Tetragonal TaSbO4F2 from first principles

This crystal was built from TaO2F (P42/mmc) by replacing 50% of the Ta by Sb in an ordered pattern.

Structure relaxed by PBEsol in the program Quantum ESPRESSO. Also run on that structure: LDA (VASP). Relaxed separately: the machine-learned potential SevenNet-0.

Computing times, on virtual CPUs of a shared server
Method | k-points | One run
PBEsol (Quantum ESPRESSO) | 6×6×6 | 2.9 min on 8 CPUs
LDA (VASP) | 6×6×6 | not given
SevenNet-0 | n/a | under 1 s on 1 CPU
One run is the wall time to compute the 16-atom cell from scratch, at fixed geometry with those k-points, plus any analysis of its bands, orbitals and charges, which differs between methods.

A machine-learned potential finds that this structure, once disturbed, distorts and gains at least 6 meV per atom.

data_TaSbO4F2
_symmetry_space_group_name_H-M 'I-42m'
_symmetry_Int_Tables_number 121
_cell_length_a 5.576
_cell_length_b 5.576
_cell_length_c 15.308
_cell_angle_alpha 90
_cell_angle_beta 90
_cell_angle_gamma 90
loop_
_atom_site_label
_atom_site_fract_x
_atom_site_fract_y
_atom_site_fract_z
O1 0 0 0.251
O2 0 0 0
O3 0 0 0.5
O4 0.2517 0.2517 0.3756
F1 0.2493 0.2493 0.1245
Sb1 0 0 0.3757
Ta1 0 0 0.1253

Ta has 2 F at 1.97 and 4 O at 1.92 to 1.96 Å; Sb has 2 F at 1.98 and 4 O at 1.90 to 1.98 Å.

Band gap (eV): LDA gives 1.91
Formation energy (eV/atom): PBEsol gives −2.176, SevenNet-0 gives −2.185
Volume per atom (Å³): PBEsol gives 14.87, SevenNet-0 gives 15.11
Harmonic-mean electron mass (m_e): LDA gives 0.430

At 0 K, SevenNet-0 finds it unstable, with imaginary vibration at the zone centre (down to 69i cm⁻¹).